Tetragonal CoPtNi2Ge2 from first principles

CoPtNi2Ge2 was modelled from PdPtNi2Ge2 (P4mm) by replacing Pd by Co.

Method
We optimised the atoms and lattice with plane-wave r2SCAN in VASP, keeping the symmetry. We then ran RPA@r2SCAN (VASP) on the result. For comparison we relaxed it with PBEsol (VASP) and the machine-learned potential SevenNet-0.

Computing times, on virtual CPUs of a shared Intel Xeon server
Method | k-points | One run
r2SCAN (VASP) | 11×11×6 | not given
PBEsol (VASP) | 11×11×6 | not given
SCAN+rVV10 (VASP) | 11×11×6 | not given
RPA@r2SCAN (VASP) | n/a | not given
SevenNet-0 | n/a | under 1 s on 1 CPU
PBEsol+DMFT (w2dynamics) | 14×14×8 | 13 min on 8 CPUs
One run is the wall time to compute the 6-atom cell from scratch, at fixed geometry with those k-points, plus any analysis of its bands, orbitals and charges, which differs between methods. The RPA's time for a cell covers about twenty starts of its program, on the primitive cell and several k-meshes, which count as one run. DMFT's k-points and times are for primitive cells, which can have fewer atoms, and one run covers its bands and all the iterations of its loop.

The properties listed below are for a state with no moment on Co or Ni. The RPA's numerical error is about 5 meV per atom in a crystal with a clear gap and 15 in one without, or at times three times that, so it doesn't resolve smaller differences. Its formation energies count from magnetic elements whose own energies can be 0.1 to 0.2 eV per atom off. The density of states is a broadened average over interpolated bands, and can be 20% or more from the value at the Fermi level itself. A review of the runs doubts the formation energy, density of states and volume per atom from r2SCAN (VASP), SCAN+rVV10 (VASP) and RPA@r2SCAN (VASP), as a missing or small moment may come from starting with too little spin, or none.

Structure
data_CoPtNi2Ge2
_symmetry_space_group_name_H-M 'P4mm'
_symmetry_Int_Tables_number 99
_cell_length_a 3.548
_cell_length_b 3.548
_cell_length_c 6.102
_cell_angle_alpha 90
_cell_angle_beta 90
_cell_angle_gamma 90
loop_
_atom_site_label
_atom_site_fract_x
_atom_site_fract_y
_atom_site_fract_z
Ni1 0 0.5 0.004
Ge1 0 0 0.7396
Ge2 0.5 0.5 0.2527
Co1 0 0 0.3547
Pt1 0.5 0.5 0.6435

Stability
At 0 K, SevenNet-0 finds it unstable, with imaginary vibration at the zone centre (down to 53i cm⁻¹).

Properties
Method | Formation energy (eV/atom) | Volume per atom (Å³) | Density of states at E_F (states/eV per atom)
r2SCAN | −0.200 | 12.81 | 0.68
PBEsol | −0.294 | 12.67 | 0.71
RPA@r2SCAN | −0.217 | n/a | n/a
SevenNet-0 | −0.266 | 13.22 | n/a

It has no band gap in r2SCAN, and the states at the Fermi level are mainly Co d and Ni d. Dynamical mean-field theory (PBEsol+DMFT in w2dynamics; U = 7.3 eV and J = 0.88 eV on Co d; U = 8.5 eV and J = 0.93 eV on Ni d) describes the paramagnet at 600 K. Such results depend on U and J. The paramagnet is a Fermi liquid. It has a mass enhancement of 1.6 and no large unscreened d moment.